Relaxed structures: Mg3HfIn4

In Mg3HfIn4, one In atom in 16 was replaced by Zn or Sn. All runs used one cell of 32 atoms, in which the atoms and the lattice relaxed.

Mg3HfIn4 (C2/m), relaxed in PBEsol:
{"group": "C2/m", "cell": {"a": 6.31, "b": 6.297, "c": 9.24, "beta": 109.76}, "sites": [["Hf", "2b", 0, 0.5, 0], ["In", "8j", 0.1278, 0.2501, 0.7538], ["Mg", "2a", 0, 0, 0], ["Mg", "4i", 0.2481, 0.5, 0.4961]]}

Mg3HfIn4 (C2/m), relaxed in r2SCAN:
{"group": "C2/m", "cell": {"a": 6.32, "b": 6.31, "c": 9.342, "beta": 109.73}, "sites": [["Hf", "2b", 0, 0.5, 0], ["In", "8j", 0.1269, 0.25, 0.7535], ["Mg", "2a", 0, 0, 0], ["Mg", "4i", 0.2477, 0.5, 0.4953]]}

Mg3HfIn4 (C2/m), relaxed in HSE06:
{"group": "C2/m", "cell": {"a": 6.337, "b": 6.325, "c": 9.375, "beta": 109.62}, "sites": [["Hf", "2b", 0, 0.5, 0], ["In", "8j", 0.1275, 0.25, 0.754], ["Mg", "2a", 0, 0, 0], ["Mg", "4i", 0.2481, 0.5, 0.4959]]}

Zn substituting for In in Mg3HfIn4 (C2/m), 1 in 16, relaxed in PBEsol:
32
Lattice="6.3077 6.3177 -0.0443 -6.3052 6.3155 0.0663 0.0726 -3.1438 8.5695" pbc="T T T"
Hf 0.005 9.475 0.02
In -1.557 1.582 2.119
In 1.588 1.586 2.111
In -1.55 4.732 2.109
In 1.594 4.738 2.085
In 4.742 4.747 2.067
In -1.558 7.893 2.147
In 1.604 7.891 2.106
In -4.707 4.739 2.185
Mg 3.198 6.34 4.236
Mg 0.02 3.164 4.261
Mg 3.186 3.174 4.308
Mg -3.123 6.305 4.316
Mg 0.043 6.316 4.33
Mg 0.054 9.492 4.287
Mg 0.076 -0.034 4.381
Mg -3.151 3.203 4.404
In 1.645 1.532 6.435
In 4.848 4.736 6.408
In 1.625 4.76 6.438
In -1.527 1.596 6.462
In -1.585 4.763 6.475
In -1.514 7.901 6.483
In 1.62 7.975 6.459
Zn -4.666 4.744 6.688
Hf 0.09 -0.008 8.526
Mg 0.069 3.171 8.546
Hf 3.226 3.177 8.518
Mg 3.23 6.335 8.529
Mg -6.218 3.186 8.615
Hf -3.099 3.19 8.595
Mg -3.092 6.315 8.588

Zn substituting for In in Mg3HfIn4 (C2/m), 1 in 16, relaxed in r2SCAN:
32
Lattice="6.3204 6.3306 -0.0485 -6.3174 6.3277 0.0621 0.0735 -3.1559 8.6641" pbc="T T T"
Hf 0.006 9.494 0.017
In -1.559 1.587 2.14
In 1.592 1.592 2.135
In -1.552 4.742 2.134
In 1.597 4.748 2.106
In 4.752 4.759 2.092
In 1.607 7.906 2.129
In -4.717 4.75 2.212
In -1.562 7.91 2.168
Mg 0.019 3.166 4.298
Mg -3.122 6.318 4.348
Mg 3.206 6.351 4.269
Mg 0.05 9.502 4.317
Mg 0.078 -0.037 4.438
Mg 3.189 3.18 4.362
Mg 0.047 6.322 4.381
Mg -3.158 3.207 4.459
In 1.651 1.527 6.5
In -1.53 1.593 6.525
In 4.861 4.738 6.471
In -1.59 4.766 6.539
In 1.628 4.763 6.501
In -1.516 7.908 6.544
In 1.624 7.985 6.522
Zn -4.675 4.745 6.748
Hf 0.092 -0.013 8.615
Mg 0.07 3.171 8.635
Hf 3.234 3.178 8.609
Mg 3.238 6.342 8.617
Mg -6.229 3.186 8.703
Hf -3.106 3.189 8.686
Mg -3.097 6.322 8.675

Zn substituting for In in Mg3HfIn4 (C2/m), 1 in 16, relaxed in HSE06:
32
Lattice="6.3368 6.3466 -0.0535 -6.3397 6.3496 0.0634 0.0712 -3.1679 8.7049" pbc="T T T"
Hf -3.185 6.36 0.041
Hf 0.002 9.522 0.021
In -1.567 1.591 2.139
In 1.593 1.602 2.138
In -1.552 4.754 2.142
In 1.602 4.766 2.104
In 4.758 4.777 2.091
In 1.612 7.923 2.129
In -4.735 4.764 2.23
In -1.568 7.936 2.18
Mg 0.015 3.179 4.321
Mg 3.206 6.368 4.292
Mg 0.047 9.526 4.337
Mg 0.064 -0.029 4.441
Mg 3.194 3.191 4.377
Mg -3.134 6.335 4.367
Mg 0.047 6.339 4.394
Mg -3.161 3.203 4.463
In 1.649 1.524 6.529
In 4.873 4.749 6.496
In 1.622 4.778 6.53
In -1.543 1.598 6.558
In -1.606 4.776 6.576
In -1.525 7.926 6.58
In 1.623 8.01 6.559
Zn -4.693 4.756 6.796
Hf 3.236 3.185 8.63
Hf 0.083 -0.009 8.656
Mg 0.065 3.179 8.671
Mg -3.112 6.341 8.721
Mg 3.24 6.356 8.653
Mg -6.255 3.194 8.752

Sn substituting for In in Mg3HfIn4 (C2/m), 1 in 16, relaxed in PBEsol:
32
Lattice="6.2834 6.2908 -0.0684 -6.271 6.2781 0.0349 0.0765 -3.1649 8.7815" pbc="T T T"
Mg 6.275 6.278 -0.054
Mg -3.134 3.143 0.027
Mg 3.153 3.155 -0.029
Mg 0.002 6.282 -0.017
Hf 3.143 6.288 -0.034
Hf 0.011 9.425 -0.018
In 1.591 1.572 2.136
In -1.548 4.713 2.146
In 1.586 4.714 2.127
In 4.733 4.716 2.11
In -1.547 7.85 2.148
In 1.593 7.861 2.123
In -1.547 1.576 2.17
In -4.68 4.712 2.203
Mg 0.045 3.135 4.341
Mg 3.182 6.273 4.307
Mg 0.049 9.415 4.337
Mg 0.036 -0.001 4.415
Mg -3.087 3.126 4.432
Mg 3.182 3.129 4.372
Mg -3.093 6.268 4.371
Mg 0.041 6.276 4.389
In -1.508 1.547 6.626
In 1.636 1.578 6.595
In -1.472 4.692 6.61
In 1.636 4.691 6.592
In 4.745 4.691 6.568
In -1.501 7.832 6.609
In 1.636 7.802 6.58
Sn -4.642 4.685 6.656
Hf 0.091 -0.034 8.757
Hf -3.068 3.127 8.777

Sn substituting for In in Mg3HfIn4 (C2/m), 1 in 16, relaxed in r2SCAN:
32
Lattice="6.3006 6.3045 -0.0616 -6.2881 6.2919 0.0458 0.0745 -3.1592 8.8604" pbc="T T T"
Mg -3.142 3.15 0.033
Mg 3.162 3.163 -0.026
Mg 0.002 6.296 -0.007
Hf 3.152 6.301 -0.028
Mg 6.291 6.292 -0.047
Hf 0.011 9.446 0
In 4.746 4.726 2.139
In -1.551 1.578 2.198
In 1.595 1.574 2.16
In -4.692 4.72 2.237
In -1.551 4.721 2.177
In 1.592 4.722 2.158
In -1.551 7.865 2.186
In 1.599 7.875 2.159
Mg 3.189 6.294 4.35
Mg 0.043 3.148 4.379
Mg 3.191 3.144 4.424
Mg -3.101 6.288 4.416
Mg 0.041 6.294 4.445
Mg 0.049 9.441 4.386
Mg 0.035 0.005 4.464
Mg -3.097 3.139 4.486
In 4.752 4.715 6.631
In -1.515 1.564 6.686
In 1.637 1.6 6.653
Sn -4.658 4.709 6.725
In -1.477 4.717 6.676
In 1.638 4.717 6.659
In 1.636 7.832 6.65
In -1.506 7.862 6.679
Hf 0.09 -0.022 8.836
Hf -3.078 3.146 8.866

Sn substituting for In in Mg3HfIn4 (C2/m), 1 in 16, relaxed in HSE06:
32
Lattice="6.3129 6.3162 -0.0727 -6.2994 6.3022 0.0199 0.0851 -3.1905 8.9134" pbc="T T T"
Mg 6.303 6.302 -0.057
Mg -3.148 3.154 0.019
Mg 3.169 3.169 -0.031
Hf 3.158 6.313 -0.045
Hf 0.013 9.462 -0.026
In 1.592 4.734 2.149
In 4.753 4.738 2.136
In 1.603 7.892 2.144
In -1.555 1.584 2.197
In 1.597 1.583 2.161
In -4.703 4.732 2.228
In -1.553 4.73 2.165
In -1.556 7.881 2.169
Mg 0.048 3.141 4.396
Mg 3.201 3.138 4.434
Mg -3.102 6.284 4.421
Mg 0.045 6.294 4.444
Mg 3.2 6.293 4.361
Mg 0.055 9.446 4.387
Mg 0.04 -0.006 4.481
Mg -3.097 3.134 4.492
In -1.508 1.54 6.717
In 1.655 1.571 6.684
Sn -4.652 4.684 6.748
In -1.468 4.697 6.698
In 1.652 4.696 6.684
In 4.776 4.693 6.658
In -1.496 7.847 6.694
In 1.653 7.816 6.67
Hf 0.102 -0.049 8.873
Hf -3.074 3.126 8.899
Mg 0.088 3.116 8.886
